Relaxed structures: CoPd2NiSi4

In CoPd2NiSi4, every Co atom was replaced by Ru or Ir. Each began in the structure of CoPd2NiSi4, and the atoms and the lattice relaxed within its symmetry.

CoPd2NiSi4 (Pm), relaxed in r2SCAN (VASP):
{"group": "Pm", "cell": {"a": 5.392, "b": 3.315, "c": 5.938, "beta": 90.01}, "sites": [["Co", "1a", 0.505, 0, 0.6947], ["Ni", "1b", 0.9964, 0.5, 0.1996], ["Pd", "1a", 0.0107, 0, 0.8144], ["Pd", "1b", 0.4913, 0.5, 0.3088], ["Si", "1a", 0.1734, 0, 0.4269], ["Si", "1a", 0.6775, 0, 0.0639], ["Si", "1b", 0.3379, 0.5, 0.9158], ["Si", "1b", 0.8077, 0.5, 0.576]]}

CoPd2NiSi4 (Pm), relaxed in PBEsol (VASP):
{"group": "Pm", "cell": {"a": 5.389, "b": 3.295, "c": 5.903, "beta": 90.02}, "sites": [["Co", "1a", 0.5061, 0, 0.6932], ["Ni", "1b", 0.9951, 0.5, 0.1971], ["Pd", "1a", 0.0125, 0, 0.8155], ["Pd", "1b", 0.4898, 0.5, 0.3097], ["Si", "1a", 0.1734, 0, 0.4259], ["Si", "1a", 0.6798, 0, 0.0658], ["Si", "1b", 0.337, 0.5, 0.9151], ["Si", "1b", 0.8062, 0.5, 0.5777]]}

CoPd2NiSi4 (Pm), relaxed in vdW-DF3-opt1 (Quantum ESPRESSO):
{"group": "Pm", "cell": {"a": 5.411, "b": 3.321, "c": 5.921, "beta": 90.05}, "sites": [["Co", "1a", 0.5053, 0, 0.6939], ["Ni", "1b", 0.996, 0.5, 0.1984], ["Pd", "1a", 0.012, 0, 0.815], ["Pd", "1b", 0.4904, 0.5, 0.309], ["Si", "1a", 0.1745, 0, 0.4251], ["Si", "1a", 0.6805, 0, 0.0661], ["Si", "1b", 0.3365, 0.5, 0.9139], ["Si", "1b", 0.8048, 0.5, 0.5786]]}

CoPd2NiSi4 (Pm), relaxed in LDA (SIESTA):
{"group": "Pm", "cell": {"a": 5.367, "b": 3.265, "c": 5.869, "beta": 90.04}, "sites": [["Co", "1a", 0.5061, 0, 0.6932], ["Ni", "1b", 0.9948, 0.5, 0.1969], ["Pd", "1a", 0.0126, 0, 0.8163], ["Pd", "1b", 0.4897, 0.5, 0.3101], ["Si", "1a", 0.1726, 0, 0.4255], ["Si", "1a", 0.6803, 0, 0.0658], ["Si", "1b", 0.3374, 0.5, 0.9149], ["Si", "1b", 0.8065, 0.5, 0.5772]]}

RuPd2NiSi4 (Pm), relaxed in r2SCAN (VASP):
{"group": "Pm", "cell": {"a": 5.56, "b": 3.156, "c": 6.244, "beta": 90.28}, "sites": [["Ni", "1b", 0.9976, 0.5, 0.2034], ["Pd", "1a", 0.0063, 0, 0.8143], ["Pd", "1b", 0.4957, 0.5, 0.2986], ["Ru", "1a", 0.503, 0, 0.6924], ["Si", "1a", 0.1733, 0, 0.4322], ["Si", "1a", 0.6859, 0, 0.0609], ["Si", "1b", 0.3239, 0.5, 0.9397], ["Si", "1b", 0.8142, 0.5, 0.5585]]}

RuPd2NiSi4 (Pm), relaxed in PBEsol (VASP):
{"group": "Pm", "cell": {"a": 5.56, "b": 3.126, "c": 6.219, "beta": 90.32}, "sites": [["Ni", "1b", 0.9963, 0.5, 0.2007], ["Pd", "1a", 0.0072, 0, 0.8146], ["Pd", "1b", 0.4943, 0.5, 0.3003], ["Ru", "1a", 0.5036, 0, 0.6923], ["Si", "1a", 0.1745, 0, 0.4319], ["Si", "1a", 0.6875, 0, 0.0613], ["Si", "1b", 0.3229, 0.5, 0.9406], ["Si", "1b", 0.8138, 0.5, 0.5582]]}

RuPd2NiSi4 (Pm), relaxed in vdW-DF3-opt1 (Quantum ESPRESSO):
{"group": "Pm", "cell": {"a": 5.58, "b": 3.16, "c": 6.231, "beta": 90.33}, "sites": [["Ni", "1b", 0.9971, 0.5, 0.2023], ["Pd", "1a", 0.0068, 0, 0.8145], ["Pd", "1b", 0.4951, 0.5, 0.2994], ["Ru", "1a", 0.5028, 0, 0.6923], ["Si", "1a", 0.1751, 0, 0.4306], ["Si", "1a", 0.6883, 0, 0.0622], ["Si", "1b", 0.3221, 0.5, 0.9393], ["Si", "1b", 0.8127, 0.5, 0.5594]]}

RuPd2NiSi4 (Pm), relaxed in LDA (SIESTA):
{"group": "Pm", "cell": {"a": 5.533, "b": 3.112, "c": 6.176, "beta": 90.34}, "sites": [["Ni", "1b", 0.9963, 0.5, 0.2002], ["Pd", "1a", 0.0067, 0, 0.8152], ["Pd", "1b", 0.4948, 0.5, 0.301], ["Ru", "1a", 0.503, 0, 0.6919], ["Si", "1a", 0.1741, 0, 0.4304], ["Si", "1a", 0.6879, 0, 0.0623], ["Si", "1b", 0.3224, 0.5, 0.9409], ["Si", "1b", 0.8147, 0.5, 0.5581]]}

IrPd2NiSi4 (Pm), relaxed in r2SCAN (VASP):
{"group": "Pm", "cell": {"a": 5.447, "b": 3.411, "c": 6.025, "beta": 90.0}, "sites": [["Ir", "1a", 0.5023, 0, 0.6923], ["Ni", "1b", 0.9979, 0.5, 0.2022], ["Pd", "1a", 0.0062, 0, 0.8157], ["Pd", "1b", 0.4953, 0.5, 0.3001], ["Si", "1a", 0.1712, 0, 0.4194], ["Si", "1a", 0.6847, 0, 0.0744], ["Si", "1b", 0.3256, 0.5, 0.9267], ["Si", "1b", 0.8168, 0.5, 0.5691]]}

IrPd2NiSi4 (Pm), relaxed in PBEsol (VASP):
{"group": "Pm", "cell": {"a": 5.43, "b": 3.395, "c": 5.991, "beta": 90.06}, "sites": [["Ir", "1a", 0.5036, 0, 0.6914], ["Ni", "1b", 0.9958, 0.5, 0.1991], ["Pd", "1a", 0.0078, 0, 0.8165], ["Pd", "1b", 0.4933, 0.5, 0.3022], ["Si", "1a", 0.1713, 0, 0.4172], ["Si", "1a", 0.686, 0, 0.0765], ["Si", "1b", 0.3248, 0.5, 0.9269], ["Si", "1b", 0.8174, 0.5, 0.5701]]}

IrPd2NiSi4 (Pm), relaxed in vdW-DF3-opt1 (Quantum ESPRESSO):
{"group": "Pm", "cell": {"a": 5.466, "b": 3.409, "c": 6.016, "beta": 90.08}, "sites": [["Ir", "1a", 0.5024, 0, 0.6917], ["Ni", "1b", 0.9971, 0.5, 0.2007], ["Pd", "1a", 0.007, 0, 0.8166], ["Pd", "1b", 0.4942, 0.5, 0.3009], ["Si", "1a", 0.1724, 0, 0.4171], ["Si", "1a", 0.6874, 0, 0.0765], ["Si", "1b", 0.3238, 0.5, 0.9262], ["Si", "1b", 0.8157, 0.5, 0.5704]]}

IrPd2NiSi4 (Pm), relaxed in LDA (SIESTA):
{"group": "Pm", "cell": {"a": 5.416, "b": 3.36, "c": 5.966, "beta": 90.11}, "sites": [["Ir", "1a", 0.5032, 0, 0.6909], ["Ni", "1b", 0.9955, 0.5, 0.1986], ["Pd", "1a", 0.0075, 0, 0.8174], ["Pd", "1b", 0.4932, 0.5, 0.3028], ["Si", "1a", 0.1705, 0, 0.4165], ["Si", "1a", 0.687, 0, 0.077], ["Si", "1b", 0.3246, 0.5, 0.9278], ["Si", "1b", 0.8185, 0.5, 0.569]]}
